Trigonal LiPbNiF6 from first principles

The starting structure is that of LiCaCrF6 (P-31c), with Cr replaced by Ni, and Ca replaced by Pb.

VASP relaxed the atoms and the lattice in PBE+U, with PBE PAW potentials (Li_sv, F, Ni_pv, Pb_d), a 520 eV cutoff, Gaussian smearing of 0.05 eV, U = 6.2 eV on Ni d and 5×5×2 k-points along the computed cell's own vectors. r2SCAN was run once at that geometry, with no U, from the same starting spins. The spins are collinear and spin–orbit coupling is left out, so no moment has an orbital part. An atom's moment is the part within a sphere round it, so the atoms' moments needn't add up to the cell's. In a test, such moments on V to Ni lay typically 0.2 to 0.4 μB from measured ordered moments. In a test, a search of spin orders like the one below ended with antiparallel spins for three in four known antiferromagnets, and with parallel ones for seven in eight ferromagnets.

Computing times, on virtual CPUs of a shared Intel Xeon server
Method | k-points | Work | Runs | Total CPU time
PBE+U (VASP) | 5×5×2 | 1 cell of 18 atoms, relaxed | 8 | 2.9 h
r2SCAN (VASP) | 5×5×2 | 1 cell of 18 atoms, fixed geometry | 1 | 48 min
A total includes any relaxation, mostly from another method's geometry, and further runs for band edges, spin states, other properties or references, whose cells and meshes can differ.

A machine-learned potential finds that the relaxed structure, once disturbed, distorts and gains about 15 meV per atom or more. In a metal, r2SCAN tends to overstate moments. The PBE+U formation energy is against the pure elements, each relaxed by the same method but with no U on Ni. It includes the fitted corrections of Wang et al. (2021) that the Materials Project uses: −0.462 eV for each F and −2.541 eV for each Ni. In a test on known compounds, such values lay typically 0.05 eV per atom from measured enthalpies, and over 0.18 in one case of ten. It doesn't show whether the crystal is stable against other compounds.

The crystal is trigonal (P-31c). Its 18-atom cell in extended XYZ format, in Å:
18
Lattice="5.2446 0 0 -2.6223 4.5419 0 0 0 9.8848" pbc="T T T"
Li 0 3.028 2.471
Li 2.622 1.514 7.414
F 1.714 2.924 1.36
F 4.297 1.595 1.36
F -0.767 4.519 6.303
F -1.675 2.947 8.525
F 0.947 1.595 3.582
F 3.53 2.924 3.582
F 0.767 4.519 8.525
F 3.389 0.023 3.582
F -0.908 1.618 6.303
F 1.855 0.023 1.36
F 1.675 2.947 6.303
F 0.908 1.618 8.525
Ni 2.622 1.514 2.471
Ni 0 3.028 7.414
Pb 0 0 0
Pb 0 0 4.942

Spin moments in μB, in the same order of atoms:
PBE+U: 0.00 0.00 −0.06 −0.06 −0.06 −0.06 −0.06 −0.06 −0.06 −0.06 −0.06 −0.06 −0.06 −0.06 1.80 1.80 −0.24 −0.24
r2SCAN: 0.00 0.00 −0.04 −0.04 −0.04 −0.04 −0.04 −0.04 −0.04 −0.04 −0.04 −0.04 −0.04 −0.04 1.66 1.66 −0.23 −0.23

Net spin moment of the 18-atom cell: PBE+U gives 2.38 μB, r2SCAN gives 2.36 μB
Formation energy: PBE+U gives −2.546 eV/atom
Volume: PBE+U gives 13.08 Å³ per atom

In PBE+U the state given has parallel spins, and no gap or one of under 0.1 eV. Its spins started with sizes of 3 μB on Ni. The crystal was first relaxed from a start with parallel spins, and one other pattern of signs was then tried at that geometry. The first state is the one given. The other had antiparallel spins that cancel, and lay 27 meV per atom of Ni above it. An order that wasn't tried may lie lower. The relaxation kept the symmetry of the atoms and their starting spins. Any distortions of under 0.02 Å were then averaged out.